Relaxed structures: K2NbSnO6

In K2NbSnO6, one Sn atom in 4 was replaced by Ga, As or Pb. All runs used one cell of 40 atoms, in which the atoms and the lattice relaxed.

K2NbSnO6 (Fm-3m), relaxed in PBEsol:
{"group": "Fm-3m", "cell": {"a": 8.077}, "sites": [["K", "8c", 0.25, 0.25, 0.25], ["Nb", "4b", 0, 0, 0.5], ["O", "24e", 0, 0, 0.2553], ["Sn", "4a", 0, 0, 0]]}

K2NbSnO6 (Fm-3m), relaxed in HISS:
{"group": "Fm-3m", "cell": {"a": 8.019}, "sites": [["K", "8c", 0.25, 0.25, 0.25], ["Nb", "4b", 0, 0, 0.5], ["O", "24e", 0, 0, 0.2548], ["Sn", "4a", 0, 0, 0]]}

K2NbSnO6 (Fm-3m), relaxed in HSE06:
{"group": "Fm-3m", "cell": {"a": 8.066}, "sites": [["K", "8c", 0.25, 0.25, 0.25], ["Nb", "4b", 0, 0, 0.5], ["O", "24e", 0, 0, 0.2552], ["Sn", "4a", 0, 0, 0]]}

Ga substituting for Sn in K2NbSnO6 (Fm-3m), 1 in 4, relaxed in r2SCAN:
{"group": "Pm-3m", "cell": {"a": 8.051}, "sites": [["Ga", "1a", 0, 0, 0], ["K", "8g", 0.2476, 0.2476, 0.2476], ["Nb", "1b", 0.5, 0.5, 0.5], ["Nb", "3d", 0, 0, 0.5], ["O", "6e", 0, 0, 0.2507], ["O", "6f", 0.2544, 0.5, 0.5], ["O", "12h", 0, 0.2451, 0.5], ["Sn", "3c", 0, 0.5, 0.5]]}

Ga substituting for Sn in K2NbSnO6 (Fm-3m), 1 in 4, relaxed in PBEsol:
{"group": "Pm-3m", "cell": {"a": 8.044}, "sites": [["Ga", "1a", 0, 0, 0], ["K", "8g", 0.2473, 0.2473, 0.2473], ["Nb", "1b", 0.5, 0.5, 0.5], ["Nb", "3d", 0, 0, 0.5], ["O", "6e", 0, 0, 0.2512], ["O", "6f", 0.255, 0.5, 0.5], ["O", "12h", 0, 0.2446, 0.5], ["Sn", "3c", 0, 0.5, 0.5]]}

Ga substituting for Sn in K2NbSnO6 (Fm-3m), 1 in 4, relaxed in HISS:
{"group": "Pm-3m", "cell": {"a": 7.989}, "sites": [["Ga", "1a", 0, 0, 0], ["K", "8g", 0.2487, 0.2487, 0.2487], ["Nb", "1b", 0.5, 0.5, 0.5], ["Nb", "3d", 0, 0, 0.5], ["O", "6e", 0, 0, 0.2509], ["O", "6f", 0.2545, 0.5, 0.5], ["O", "12h", 0, 0.2448, 0.5], ["Sn", "3c", 0, 0.5, 0.5]]}

Ga substituting for Sn in K2NbSnO6 (Fm-3m), 1 in 4, relaxed in HSE06:
{"group": "Pm-3m", "cell": {"a": 8.036}, "sites": [["Ga", "1a", 0, 0, 0], ["K", "8g", 0.2483, 0.2483, 0.2483], ["Nb", "1b", 0.5, 0.5, 0.5], ["Nb", "3d", 0, 0, 0.5], ["O", "6e", 0, 0, 0.2514], ["O", "6f", 0.2549, 0.5, 0.5], ["O", "12h", 0, 0.2445, 0.5], ["Sn", "3c", 0, 0.5, 0.5]]}

As substituting for Sn in K2NbSnO6 (Fm-3m), 1 in 4, relaxed in r2SCAN:
{"group": "R3m", "cell": {"a": 11.33, "c": 13.89}, "sites": [["As", "3a", 0, 0, 0.9959], ["K", "3a", 0, 0, 0.2529], ["K", "3a", 0, 0, 0.7542], ["K", "9b", 0.1673, 0.3347, 0.0817], ["K", "9b", 0.1684, 0.3368, 0.5823], ["Nb", "3a", 0, 0, 0.5015], ["Nb", "9b", 0.1729, 0.3458, 0.8282], ["O", "9b", 0.0774, 0.1547, 0.9269], ["O", "9b", 0.0822, 0.1644, 0.4188], ["O", "9b", 0.1563, 0.0781, 0.0822], ["O", "9b", 0.164, 0.082, 0.583], ["O", "18c", 0.0055, 0.2528, 0.7534], ["O", "18c", 0.0854, 0.4142, 0.9153], ["Sn", "9b", 0.167, 0.3341, 0.3344]]}

As substituting for Sn in K2NbSnO6 (Fm-3m), 1 in 4, relaxed in PBEsol:
{"group": "R3m", "cell": {"a": 11.318, "c": 13.872}, "sites": [["As", "3a", 0, 0, 0.9958], ["K", "3a", 0, 0, 0.2525], ["K", "3a", 0, 0, 0.7539], ["K", "9b", 0.1672, 0.3344, 0.0818], ["K", "9b", 0.1683, 0.3366, 0.5824], ["Nb", "3a", 0, 0, 0.5013], ["Nb", "9b", 0.1723, 0.3446, 0.8288], ["O", "9b", 0.078, 0.1559, 0.9259], ["O", "9b", 0.082, 0.164, 0.419], ["O", "9b", 0.1571, 0.0785, 0.0822], ["O", "9b", 0.1637, 0.0818, 0.5828], ["O", "18c", 0.0056, 0.2527, 0.7536], ["O", "18c", 0.0855, 0.414, 0.9152], ["Sn", "9b", 0.167, 0.3341, 0.3344]]}

As substituting for Sn in K2NbSnO6 (Fm-3m), 1 in 4, relaxed in HISS:
{"group": "R3m", "cell": {"a": 11.25, "c": 13.776}, "sites": [["As", "3a", 0, 0, 0.0014], ["K", "3a", 0, 0, 0.2544], ["K", "3a", 0, 0, 0.755], ["K", "9b", 0.0011, 0.5005, 0.2482], ["K", "9b", 0.1684, 0.3368, 0.0814], ["Nb", "3a", 0, 0, 0.5014], ["Nb", "9b", 0.1738, 0.3477, 0.8274], ["O", "9b", 0.0751, 0.1503, 0.9272], ["O", "9b", 0.0822, 0.1645, 0.4187], ["O", "9b", 0.1546, 0.0773, 0.0812], ["O", "9b", 0.1641, 0.082, 0.583], ["O", "18c", 0.0061, 0.2532, 0.7538], ["O", "18c", 0.0856, 0.4136, 0.915], ["Sn", "9b", 0.1671, 0.3342, 0.3344]]}

As substituting for Sn in K2NbSnO6 (Fm-3m), 1 in 4, relaxed in HSE06:
{"group": "R3m", "cell": {"a": 11.317, "c": 13.865}, "sites": [["As", "3a", 0, 0, 0.9972], ["K", "3a", 0, 0, 0.2535], ["K", "3a", 0, 0, 0.7561], ["K", "9b", 0.1676, 0.3352, 0.5818], ["K", "9b", 0.1678, 0.3355, 0.0809], ["Nb", "3a", 0, 0, 0.5016], ["Nb", "9b", 0.1743, 0.3485, 0.8271], ["O", "9b", 0.0765, 0.153, 0.9282], ["O", "9b", 0.0821, 0.1642, 0.4189], ["O", "9b", 0.1558, 0.0779, 0.0826], ["O", "9b", 0.1637, 0.0818, 0.5828], ["O", "18c", 0.0063, 0.2534, 0.7536], ["O", "18c", 0.0857, 0.414, 0.9148], ["Sn", "9b", 0.1671, 0.3342, 0.3344]]}

Pb substituting for Sn in K2NbSnO6 (Fm-3m), 1 in 4, relaxed in r2SCAN:
{"group": "Pm-3m", "cell": {"a": 8.129}, "sites": [["K", "8g", 0.2506, 0.2506, 0.2506], ["Nb", "1b", 0.5, 0.5, 0.5], ["Nb", "3d", 0, 0, 0.5], ["O", "6e", 0, 0, 0.2614], ["O", "6f", 0.2552, 0.5, 0.5], ["O", "12h", 0, 0.246, 0.5], ["Pb", "1a", 0, 0, 0], ["Sn", "3c", 0, 0.5, 0.5]]}

Pb substituting for Sn in K2NbSnO6 (Fm-3m), 1 in 4, relaxed in PBEsol:
{"group": "Pm-3m", "cell": {"a": 8.122}, "sites": [["K", "8g", 0.2508, 0.2508, 0.2508], ["Nb", "1b", 0.5, 0.5, 0.5], ["Nb", "3d", 0, 0, 0.5], ["O", "6e", 0, 0, 0.2618], ["O", "6f", 0.2558, 0.5, 0.5], ["O", "12h", 0, 0.2454, 0.5], ["Pb", "1a", 0, 0, 0], ["Sn", "3c", 0, 0.5, 0.5]]}

Pb substituting for Sn in K2NbSnO6 (Fm-3m), 1 in 4, relaxed in HISS:
{"group": "Pm-3m", "cell": {"a": 8.059}, "sites": [["K", "8g", 0.25, 0.25, 0.25], ["Nb", "1b", 0.5, 0.5, 0.5], ["Nb", "3d", 0, 0, 0.5], ["O", "6e", 0, 0, 0.261], ["O", "6f", 0.2553, 0.5, 0.5], ["O", "12h", 0, 0.246, 0.5], ["Pb", "1a", 0, 0, 0], ["Sn", "3c", 0, 0.5, 0.5]]}

Pb substituting for Sn in K2NbSnO6 (Fm-3m), 1 in 4, relaxed in HSE06:
{"group": "Pm-3m", "cell": {"a": 8.108}, "sites": [["K", "8g", 0.2503, 0.2503, 0.2503], ["Nb", "1b", 0.5, 0.5, 0.5], ["Nb", "3d", 0, 0, 0.5], ["O", "6e", 0, 0, 0.2616], ["O", "6f", 0.2557, 0.5, 0.5], ["O", "12h", 0, 0.2456, 0.5], ["Pb", "1a", 0, 0, 0], ["Sn", "3c", 0, 0.5, 0.5]]}
